Relaxed structures: Y2ZnAl

One point defect at a time was put into Y2ZnAl: Y-on-Al antisite; Y vacancy; H interstitial. The perfect cell has 32 atoms. Its lattice was held, and the atoms relaxed.

A neutral Y-on-Al antisite in Y2ZnAl (P4/mmm), 32-atom cell, relaxed in r2SCAN:
{"group": "I4/mmm", "cell": {"a": 10.067, "c": 14.545}, "sites": [["Al", "2b", 0, 0, 0.5], ["Al", "4c", 0, 0.5, 0], ["Al", "8h", 0.2369, 0.2369, 0], ["Y", "2a", 0, 0, 0], ["Y", "16n", 0, 0.2451, 0.3754], ["Y", "16n", 0, 0.2616, 0.1355], ["Zn", "4d", 0, 0.5, 0.25], ["Zn", "4e", 0, 0, 0.2357], ["Zn", "8f", 0.25, 0.25, 0.25]]}

A neutral Y-on-Al antisite in Y2ZnAl (P4/mmm), 32-atom cell, relaxed in PBEsol:
{"group": "I4/mmm", "cell": {"a": 9.95, "c": 14.404}, "sites": [["Al", "2b", 0, 0, 0.5], ["Al", "4c", 0, 0.5, 0], ["Al", "8h", 0.2395, 0.2395, 0], ["Y", "2a", 0, 0, 0], ["Y", "16n", 0, 0.2465, 0.3745], ["Y", "16n", 0, 0.2596, 0.1346], ["Zn", "4d", 0, 0.5, 0.25], ["Zn", "4e", 0, 0, 0.2408], ["Zn", "8f", 0.25, 0.25, 0.25]]}

A neutral Y vacancy in Y2ZnAl (P4/mmm), 32-atom cell, relaxed in r2SCAN:
{"group": "I4mm", "cell": {"a": 10.067, "c": 14.545}, "sites": [["Al", "8d", 0, 0.218, 0.2423], ["Al", "8d", 0, 0.2263, 0.7523], ["Y", "2a", 0, 0, 0.3892], ["Y", "2a", 0, 0, 0.6129], ["Y", "2a", 0, 0, 0.9116], ["Y", "4b", 0, 0.5, 0.1395], ["Y", "4b", 0, 0.5, 0.3696], ["Y", "8c", 0.2468, 0.2468, 0.3725], ["Y", "8c", 0.2469, 0.2469, 0.1178], ["Zn", "8d", 0, 0.2664, 0.5001], ["Zn", "8d", 0, 0.2738, 0.0016]]}

A neutral Y vacancy in Y2ZnAl (P4/mmm), 32-atom cell, relaxed in PBEsol:
{"group": "I4mm", "cell": {"a": 9.95, "c": 14.404}, "sites": [["Al", "8d", 0, 0.218, 0.2418], ["Al", "8d", 0, 0.2257, 0.7527], ["Y", "2a", 0, 0, 0.389], ["Y", "2a", 0, 0, 0.6121], ["Y", "2a", 0, 0, 0.9125], ["Y", "4b", 0, 0.5, 0.139], ["Y", "4b", 0, 0.5, 0.3686], ["Y", "8c", 0.2465, 0.2465, 0.373], ["Y", "8c", 0.2479, 0.2479, 0.1184], ["Zn", "8d", 0, 0.267, 0.4999], ["Zn", "8d", 0, 0.2746, 0.0016]]}

A neutral H interstitial in Y2ZnAl (P4/mmm), 32-atom cell, relaxed in r2SCAN:
{"group": "Fmmm", "cell": {"a": 14.237, "b": 14.237, "c": 14.545}, "sites": [["Al", "16l", 0.1214, 0.25, 0.25], ["Al", "16n", 0.1232, 0, 0.2497], ["H", "4a", 0, 0, 0], ["Y", "16m", 0, 0.1241, 0.1205], ["Y", "16m", 0, 0.1246, 0.3792], ["Y", "32p", 0.2492, 0.126, 0.3763], ["Zn", "8g", 0.1271, 0, 0.5], ["Zn", "8g", 0.1386, 0, 0], ["Zn", "16o", 0.1254, 0.2492, 0]]}

A neutral H interstitial in Y2ZnAl (P4/mmm), 32-atom cell, relaxed in PBEsol:
{"group": "Fmmm", "cell": {"a": 14.071, "b": 14.071, "c": 14.404}, "sites": [["Al", "16l", 0.121, 0.25, 0.25], ["Al", "16n", 0.1232, 0, 0.2498], ["H", "4a", 0, 0, 0], ["Y", "16m", 0, 0.1239, 0.1199], ["Y", "16m", 0, 0.1245, 0.3795], ["Y", "32p", 0.2492, 0.1262, 0.3764], ["Zn", "8g", 0.1276, 0, 0.5], ["Zn", "8g", 0.1393, 0, 0], ["Zn", "16o", 0.1254, 0.2492, 0]]}
